Relaxed structures: Zr3IrRhAuZn3

In Zr3IrRhAuZn3, one Zn atom in 9 was replaced by Li, Al or Cd. All runs used one cell of 27 atoms, in which the atoms and the lattice relaxed.

Zr3IrRhAuZn3 (P3), relaxed in r2SCAN:
{"group": "P3", "cell": {"a": 7.299, "c": 3.364}, "sites": [["Au", "1c", "2/3", "1/3", 0.0002], ["Ir", "1b", "1/3", "2/3", 0.4995], ["Rh", "1a", 0, 0, 0.4994], ["Zn", "3d", 0.3918, 0.3321, 0.5002], ["Zr", "3d", 0.0725, 0.3347, 0.0001]]}

Zr3IrRhAuZn3 (P3), relaxed in HISS:
{"group": "P3", "cell": {"a": 7.376, "c": 3.273}, "sites": [["Au", "1c", "2/3", "1/3", 0.0001], ["Ir", "1b", "1/3", "2/3", 0.4998], ["Rh", "1a", 0, 0, 0.4999], ["Zn", "3d", 0.3911, 0.3337, 0.4999], ["Zr", "3d", 0.0711, 0.3339, 0.0001]]}

Zr3IrRhAuZn3 (P3), relaxed in HSE06:
{"group": "P3", "cell": {"a": 7.356, "c": 3.316}, "sites": [["Au", "1c", "2/3", "1/3", 0.0001], ["Ir", "1b", "1/3", "2/3", 0.4998], ["Rh", "1a", 0, 0, 0.4999], ["Zn", "3d", 0.3916, 0.3328, 0.4999], ["Zr", "3d", 0.0732, 0.3349, 0.0001]]}

Li substituting for Zn in Zr3IrRhAuZn3 (P3), 1 in 9, relaxed in r2SCAN:
27
Lattice="3.6431 6.2973 -3.382 3.6456 -6.2982 -3.381 -7.2894 0.0017 -3.3823" pbc="T T T"
Zn 2.65 0.411 -8.466
Zn -0.996 -2.463 -8.431
Rh 0.006 -0.011 -8.442
Zn -1.644 2.078 -8.434
Zr -2.983 -4.205 -6.772
Au -0.011 -4.164 -6.776
Zr 1.52 -1.631 -6.779
Zr -2.191 -0.45 -6.754
Zr 5.128 -0.48 -6.772
Zr 0.679 2.08 -6.752
Zr -2.166 4.661 -6.763
Au 3.652 2.095 -6.741
Zn 1.969 -4.2 -5.081
Li -0.957 -2.561 -5.054
Ir -3.639 -2.095 -5.055
Ir 3.651 -2.108 -5.068
Rh -0.004 0.002 -5.06
Zn -4.652 0.4 -5.075
Zn 2.644 0.371 -5.059
Zn -1.663 2.098 -5.086
Zn 2.647 3.837 -5.119
Ir -0.001 4.199 -5.091
Zr 1.52 -1.649 -3.365
Zr -2.192 -0.434 -3.385
Zr 0.68 2.111 -3.384
Au 3.626 2.123 -3.394
Rh 0.003 -0.001 -1.713

Li substituting for Zn in Zr3IrRhAuZn3 (P3), 1 in 9, relaxed in PBEsol:
27
Lattice="3.6282 6.2713 -3.3343 3.6258 -6.2697 -3.3337 -7.2545 -0.0012 -3.3346" pbc="T T T"
Zn -0.995 -2.446 -8.316
Rh 0.003 -0.011 -8.325
Zn 2.627 0.396 -8.345
Zn -1.626 2.069 -8.32
Zr -2.954 -4.187 -6.675
Au -0.014 -4.15 -6.673
Zr 1.497 -1.637 -6.68
Zr 5.096 -0.457 -6.675
Zr -2.182 -0.439 -6.66
Zr 0.692 2.073 -6.658
Au 3.633 2.091 -6.654
Zr -2.163 4.625 -6.668
Zn 1.974 -4.18 -5.011
Li -0.964 -2.528 -4.984
Ir -3.623 -2.089 -4.985
Ir 3.635 -2.096 -4.999
Rh -0.002 -0.001 -4.989
Zn -4.634 0.385 -5.001
Zn 2.628 0.363 -4.992
Zn -1.643 2.087 -5.008
Zn 2.632 3.829 -5.041
Ir 0 4.181 -5.017
Zr 1.5 -1.654 -3.321
Zr -2.185 -0.424 -3.338
Zr 0.697 2.101 -3.337
Au 3.615 2.109 -3.344
Rh 0.002 -0.001 -1.688

Li substituting for Zn in Zr3IrRhAuZn3 (P3), 1 in 9, relaxed in HISS:
27
Lattice="3.6971 6.3733 -3.2714 3.6984 -6.3736 -3.2706 -7.3951 0.001 -3.2705" pbc="T T T"
Zn -1.021 -2.494 -8.166
Rh -0.001 -0.015 -8.172
Zn 2.68 0.386 -8.192
Zn -1.665 2.113 -8.174
Zr 1.534 -1.655 -6.555
Zr -3.014 -4.262 -6.547
Au -0.011 -4.209 -6.53
Zr 5.197 -0.463 -6.55
Zr -2.22 -0.448 -6.54
Zr 0.688 2.102 -6.539
Zr -2.209 4.692 -6.541
Zn 2.029 -4.238 -4.918
Li -1.001 -2.56 -4.894
Ir -3.697 -2.122 -4.896
Ir 3.713 -2.129 -4.907
Rh 0.001 0.007 -4.899
Zn -4.719 0.389 -4.886
Zn 2.693 0.37 -4.91
Zn -1.672 2.132 -4.896
Zn 2.673 3.885 -4.929
Ir 0.002 4.243 -4.915
Au -0.001 -4.231 -3.273
Zr 1.536 -1.664 -3.261
Zr -2.225 -0.439 -3.266
Zr 0.721 2.123 -3.269
Au 3.69 2.132 -3.277
Rh 0.005 -0.008 -1.648

Li substituting for Zn in Zr3IrRhAuZn3 (P3), 1 in 9, relaxed in HSE06:
27
Lattice="3.677 6.3426 -3.3298 3.6764 -6.3419 -3.3292 -7.3534 -0.0002 -3.3295" pbc="T T T"
Zn -1.006 -2.487 -8.31
Rh 0.002 -0.015 -8.316
Zn 2.666 0.396 -8.337
Zn -1.663 2.096 -8.32
Zr -3.01 -4.233 -6.663
Zr 1.536 -1.642 -6.672
Zr -2.205 -0.467 -6.654
Zr 5.17 -0.483 -6.668
Zr 0.672 2.094 -6.653
Zr -2.182 4.684 -6.659
Au -0.015 -4.183 -6.645
Zn 2.005 -4.225 -5.002
Li -0.985 -2.552 -4.975
Ir -3.675 -2.112 -4.979
Ir 3.69 -2.119 -4.993
Rh 0 0.005 -4.984
Zn -4.688 0.4 -4.978
Zn 2.675 0.377 -4.998
Zn -1.677 2.114 -4.989
Zn 2.668 3.861 -5.029
Ir 0.001 4.223 -5.01
Au -0.001 -4.214 -3.333
Zr 1.541 -1.649 -3.317
Zr -2.21 -0.448 -3.327
Zr 0.694 2.122 -3.33
Au 3.666 2.126 -3.34
Rh 0.006 -0.005 -1.682

Al substituting for Zn in Zr3IrRhAuZn3 (P3), 1 in 9, relaxed in r2SCAN:
27
Lattice="3.6503 6.305 -3.3909 3.6362 -6.2971 -3.3913 -7.2862 -0.0082 -3.3908" pbc="T T T"
Zn -0.999 -2.462 -8.492
Rh -0.002 0.003 -8.484
Zn 2.635 0.397 -8.479
Zn -1.646 2.103 -8.478
Zr -2.969 -4.215 -6.794
Zr 1.501 -1.649 -6.791
Zr -2.18 -0.445 -6.791
Zr 5.103 -0.439 -6.782
Au -3.64 2.101 -6.777
Zr 0.675 2.092 -6.774
Au 3.636 2.118 -6.77
Zr -2.143 4.65 -6.782
Zn 1.978 -4.196 -5.09
Al -0.972 -2.523 -5.088
Ir -3.592 -2.118 -5.08
Ir 3.639 -2.091 -5.09
Rh -0.017 -0.055 -5.076
Zn -4.642 0.365 -5.091
Zn 2.627 0.39 -5.082
Zn -1.64 2.083 -5.085
Zn 2.653 3.842 -5.072
Ir 0.003 4.203 -5.085
Zr 1.504 -1.644 -3.384
Zr -2.183 -0.439 -3.385
Au -3.65 2.108 -3.408
Zr 0.689 2.109 -3.389
Rh 0 0.005 -1.693

Al substituting for Zn in Zr3IrRhAuZn3 (P3), 1 in 9, relaxed in PBEsol:
27
Lattice="3.6357 6.2822 -3.3384 3.624 -6.2758 -3.3391 -7.2595 -0.007 -3.3385" pbc="T T T"
Zn -1.002 -2.441 -8.36
Rh -0.001 0.003 -8.352
Zn 2.622 0.385 -8.35
Zn -1.625 2.095 -8.343
Zr -2.943 -4.203 -6.691
Zr 1.49 -1.656 -6.689
Zr -2.182 -0.425 -6.686
Zr 5.08 -0.427 -6.678
Au -3.628 2.095 -6.673
Zr 0.69 2.079 -6.667
Au 3.623 2.107 -6.658
Zr -2.149 4.62 -6.677
Zn 1.981 -4.184 -5.012
Al -0.973 -2.501 -5.009
Ir -3.581 -2.109 -5.001
Ir 3.625 -2.085 -5.01
Rh -0.017 -0.052 -4.997
Zn -4.634 0.352 -5.013
Zn 2.61 0.373 -5
Zn -1.62 2.077 -5.009
Zn 2.635 3.84 -4.995
Ir 0.003 4.189 -5.009
Au -3.637 2.103 -3.362
Zr 1.491 -1.655 -3.328
Zr -2.183 -0.42 -3.332
Zr 0.703 2.102 -3.337
Rh -0.001 0.005 -1.669

Al substituting for Zn in Zr3IrRhAuZn3 (P3), 1 in 9, relaxed in HISS:
27
Lattice="3.694 6.3922 -3.2725 3.6877 -6.3886 -3.2726 -7.3819 -0.0036 -3.2727" pbc="T T T"
Zn -1.024 -2.49 -8.186
Rh -0.004 0 -8.188
Zn 2.667 0.365 -8.177
Zn -1.652 2.14 -8.197
Zr -2.98 -4.276 -6.552
Zr -2.212 -0.43 -6.551
Au -0.015 -4.246 -6.542
Zr 1.503 -1.694 -6.548
Zr 5.172 -0.441 -6.546
Au -3.686 2.133 -6.547
Zr 0.69 2.12 -6.537
Zr -2.185 4.703 -6.547
Zn 2.037 -4.253 -4.907
Al -1.009 -2.525 -4.905
Ir -3.645 -2.139 -4.908
Ir 3.693 -2.123 -4.911
Rh -0.021 -0.052 -4.903
Zn -4.703 0.357 -4.908
Zn 2.663 0.372 -4.916
Zn -1.647 2.123 -4.897
Zn 2.669 3.904 -4.909
Ir 0.005 4.26 -4.904
Au -0.017 -4.244 -3.278
Zr 1.506 -1.672 -3.267
Zr -2.219 -0.419 -3.267
Zr 0.719 2.133 -3.273
Rh 0.002 0.002 -1.631

Al substituting for Zn in Zr3IrRhAuZn3 (P3), 1 in 9, relaxed in HSE06:
27
Lattice="3.6806 6.3643 -3.3244 3.6723 -6.3599 -3.3251 -7.3531 -0.0049 -3.325" pbc="T T T"
Zn -1.011 -2.486 -8.325
Rh -0.004 0.001 -8.32
Zn 2.657 0.378 -8.307
Zn -1.655 2.127 -8.326
Zr -2.984 -4.253 -6.659
Zr 1.511 -1.676 -6.654
Zr -2.2 -0.449 -6.659
Zr 5.149 -0.449 -6.65
Au -3.67 2.12 -6.651
Au -0.016 -4.226 -6.648
Zr 0.676 2.119 -6.644
Zr -2.161 4.691 -6.65
Zn 2.016 -4.238 -4.985
Al -0.995 -2.522 -4.986
Ir -3.627 -2.134 -4.987
Ir 3.676 -2.112 -4.99
Rh -0.021 -0.054 -4.981
Zn -4.683 0.365 -4.987
Zn 2.652 0.383 -4.994
Zn -1.652 2.107 -4.977
Zn 2.668 3.882 -4.976
Ir 0.002 4.24 -4.98
Au -0.019 -4.22 -3.328
Zr 1.513 -1.656 -3.32
Zr -2.206 -0.441 -3.319
Zr 0.699 2.128 -3.322
Rh 0.003 0.004 -1.655

Cd substituting for Zn in Zr3IrRhAuZn3 (P3), 1 in 9, relaxed in r2SCAN:
27
Lattice="3.6557 6.352 -3.3642 3.684 -6.3696 -3.3667 -7.3389 0.0157 -3.3647" pbc="T T T"
Zn -1.01 -2.464 -8.366
Rh 0.019 -0.002 -8.375
Zn 2.677 0.412 -8.436
Zn -1.631 2.107 -8.331
Zr -3.014 -4.268 -6.743
Zr 1.565 -1.651 -6.749
Zr 5.169 -0.514 -6.729
Zr -2.234 -0.402 -6.732
Zr 0.713 2.093 -6.711
Zr -2.205 4.723 -6.731
Au 3.723 2.006 -6.618
Zn 1.976 -4.25 -5.066
Cd -0.95 -2.548 -5.059
Zn -4.726 0.381 -5.105
Zn -1.634 2.143 -5.112
Zn 2.658 3.874 -5.087
Ir 0.001 4.261 -5.086
Ir -3.711 -2.1 -5.04
Ir 3.668 -2.143 -5.012
Rh 0.01 0.053 -5.047
Zn 2.637 0.344 -4.969
Au -3.635 2.065 -3.49
Zr -2.203 -0.425 -3.37
Zr 0.676 2.162 -3.369
Au 3.631 2.164 -3.359
Zr 1.518 -1.708 -3.342
Rh -0.023 0.011 -1.715

Cd substituting for Zn in Zr3IrRhAuZn3 (P3), 1 in 9, relaxed in PBEsol:
27
Lattice="3.6371 6.3223 -3.3179 3.6655 -6.3399 -3.3203 -7.3021 0.0157 -3.3185" pbc="T T T"
Zn -1.01 -2.442 -8.257
Rh 0.019 0 -8.261
Zn 2.662 0.4 -8.317
Zn -1.61 2.097 -8.217
Zr -2.98 -4.248 -6.651
Zr 1.54 -1.659 -6.656
Zr 5.136 -0.491 -6.635
Zr -2.226 -0.39 -6.639
Zr 0.729 2.084 -6.619
Zr -2.203 4.69 -6.638
Au 3.701 2.005 -6.525
Zn 1.976 -4.233 -4.997
Cd -0.954 -2.524 -4.99
Ir -3.691 -2.09 -4.969
Rh 0.01 0.05 -4.975
Zn -4.707 0.366 -5.036
Zn -1.613 2.131 -5.041
Zn 2.639 3.867 -5.012
Ir 0 4.241 -5.013
Ir 3.648 -2.133 -4.947
Zn 2.619 0.331 -4.902
Au -3.622 2.059 -3.444
Zr 1.499 -1.716 -3.298
Zr -2.199 -0.411 -3.326
Au 3.616 2.15 -3.313
Zr 0.689 2.151 -3.322
Rh -0.023 0.01 -1.692

Cd substituting for Zn in Zr3IrRhAuZn3 (P3), 1 in 9, relaxed in HISS:
27
Lattice="3.7039 6.4254 -3.2614 3.7243 -6.439 -3.2649 -7.4271 0.0109 -3.2621" pbc="T T T"
Zn 2.718 0.41 -8.184
Zn -1.043 -2.482 -8.121
Rh 0.015 0.004 -8.132
Zn -1.634 2.145 -8.069
Zr -3.053 -4.316 -6.539
Zr 1.561 -1.659 -6.544
Zr 5.223 -0.487 -6.523
Zr -2.262 -0.398 -6.527
Zr 0.743 2.117 -6.508
Zr -2.234 4.757 -6.521
Au 3.765 2.046 -6.398
Zn -1.626 2.17 -4.953
Zn 2 -4.285 -4.924
Cd -0.974 -2.577 -4.919
Ir 3.706 -2.158 -4.874
Ir -3.745 -2.133 -4.891
Rh 0.009 0.04 -4.895
Zn -4.782 0.351 -4.948
Zn 2.676 3.93 -4.909
Ir 0.001 4.307 -4.913
Zn 2.667 0.336 -4.814
Au -3.677 2.083 -3.413
Zr -2.224 -0.437 -3.266
Zr 0.706 2.172 -3.261
Au 3.684 2.179 -3.25
Zr 1.52 -1.738 -3.245
Rh -0.021 0.008 -1.652

Cd substituting for Zn in Zr3IrRhAuZn3 (P3), 1 in 9, relaxed in HSE06:
27
Lattice="3.6834 6.3957 -3.3197 3.7073 -6.4109 -3.3226 -7.3899 0.0131 -3.3203" pbc="T T T"
Zn -1.024 -2.48 -8.259
Rh 0.017 0.001 -8.272
Zn 2.7 0.411 -8.326
Zn -1.64 2.129 -8.221
Zr -3.045 -4.292 -6.654
Zr 1.572 -1.652 -6.659
Zr 5.202 -0.514 -6.641
Zr -2.247 -0.414 -6.643
Zr 0.716 2.108 -6.624
Zr -2.211 4.752 -6.64
Au 3.747 2.028 -6.529
Zn 1.99 -4.273 -5.003
Cd -0.963 -2.563 -4.997
Ir 3.69 -2.152 -4.952
Ir -3.733 -2.117 -4.976
Rh 0.009 0.048 -4.983
Zn -4.756 0.372 -5.034
Zn -1.637 2.159 -5.041
Zn 2.673 3.902 -5.012
Ir 0.003 4.288 -5.012
Zn 2.656 0.346 -4.904
Au -3.659 2.077 -3.45
Zr 1.531 -1.717 -3.301
Zr -2.214 -0.441 -3.325
Zr 0.679 2.174 -3.323
Au 3.661 2.174 -3.311
Rh -0.023 0.009 -1.687
